Relaxed structures: Sr

In pure Sr, one Sr atom in 27 was replaced by Ca, Ba or Eu. All runs used one cell of 27 atoms, in which the atoms and the lattice relaxed.

Sr (Fm-3m), relaxed in PBE (SIESTA):
{"group": "Fm-3m", "cell": {"a": 5.824}, "sites": [["Sr", "4a", 0, 0, 0]]}

Ca substituting for Sr in Sr (Fm-3m), 1 in 27, relaxed in PBEsol (VASP):
{"group": "Fm-3m", "cell": {"a": 17.743}, "sites": [["Ca", "4a", 0, 0, 0], ["Sr", "24e", 0, 0, 0.3327], ["Sr", "32f", 0.1668, 0.1668, 0.3332], ["Sr", "48h", 0, 0.1649, 0.1649]]}

Ca substituting for Sr in Sr (Fm-3m), 1 in 27, relaxed in PBE (SIESTA):
{"group": "Fm-3m", "cell": {"a": 17.437}, "sites": [["Ca", "4a", 0, 0, 0], ["Sr", "24e", 0, 0, 0.3334], ["Sr", "32f", 0.1667, 0.1667, 0.3333], ["Sr", "48h", 0, 0.1655, 0.1655]]}

Ba substituting for Sr in Sr (Fm-3m), 1 in 27, relaxed in PBEsol (VASP):
{"group": "Fm-3m", "cell": {"a": 17.829}, "sites": [["Ba", "4a", 0, 0, 0], ["Sr", "24e", 0, 0, 0.3334], ["Sr", "32f", 0.1666, 0.1666, 0.3334], ["Sr", "48h", 0, 0.1674, 0.1674]]}

Ba substituting for Sr in Sr (Fm-3m), 1 in 27, relaxed in PBE (SIESTA):
{"group": "Fm-3m", "cell": {"a": 17.495}, "sites": [["Ba", "4a", 0, 0, 0], ["Sr", "24e", 0, 0, 0.3333], ["Sr", "32f", 0.1667, 0.1667, 0.3333], ["Sr", "48h", 0, 0.1673, 0.1673]]}
